Crystal record: Pt5Ni3 (Cmmm)

Pt5Ni3 was derived from Co5Ni3 (Cmmm) by replacing Co by Cu, then replacing Cu by Pt.

We optimised the atoms and lattice with plane-wave r2SCAN in VASP, keeping the symmetry. For comparison we relaxed it with PBEsol (VASP) and the machine-learned potential MACE-MPA-0.

Computing times, on virtual CPUs of a shared Intel Xeon server
Method | k-points | One run
r2SCAN (VASP) | 7×7×10 | not given
r2SCAN (GPAW) | 7×7×10 | 11 min on 8 CPUs
PBEsol (VASP) | 7×7×10 | not given
MS-B86bl (VASP) | 7×7×10 | not given
MACE-MPA-0 | n/a | under 1 s on 1 CPU
PBEsol+DMFT (w2dynamics) | 10×6×6 | not given
One run is the wall time to compute the 8-atom cell from scratch, at fixed geometry with those k-points, plus any analysis of its bands, orbitals and charges, which differs between methods. DMFT's k-points and times are for primitive cells, which can have fewer atoms, and one run covers its bands and all the iterations of its loop.

r2SCAN tends to overstate a metal's moments. Bulk Pt5Ni3 was computed with parallel spins. At its relaxed geometry under PBEsol, one antiparallel start ends about 25 meV per magnetic atom higher, and no other order was tried. That test may not hold for r2SCAN, which finds much larger moments.

Formation energy (eV/atom): r2SCAN gives −0.101, PBEsol gives −0.067, MACE-MPA-0 gives −0.072
Spin moment per atom (μB): r2SCAN gives 0.55, PBEsol gives 0.36
Volume per atom (Å³): r2SCAN gives 13.77, PBEsol gives 13.42, MACE-MPA-0 gives 14.07
Bulk modulus (GPa): MACE-MPA-0 gives 230

It has no band gap in r2SCAN, and the states at the Fermi level are mainly Ni d and Pt d. Dynamical mean-field theory (PBEsol+DMFT in w2dynamics; U = 8.5 eV and J = 0.93 eV on Ni d) describes the paramagnet at 600 K. Such results depend on U and J. The paramagnet is a Fermi liquid. It has a mass enhancement of 1.7 and no large unscreened d moment.

At 0 K, MACE-MPA-0 finds no imaginary vibration in a supercell of 64 atoms.

data_Pt5Ni3
_symmetry_space_group_name_H-M 'Cmmm'
_symmetry_Int_Tables_number 65
_cell_length_a 7.455
_cell_length_b 7.704
_cell_length_c 3.836
_cell_angle_alpha 90
_cell_angle_beta 90
_cell_angle_gamma 90
loop_
_atom_site_label
_atom_site_fract_x
_atom_site_fract_y
_atom_site_fract_z
Pt1 0 0 0
Pt2 0.25 0.25 0
Pt3 0.266 0 0.5
Ni1 0 0.5 0
Ni2 0 0.2448 0.5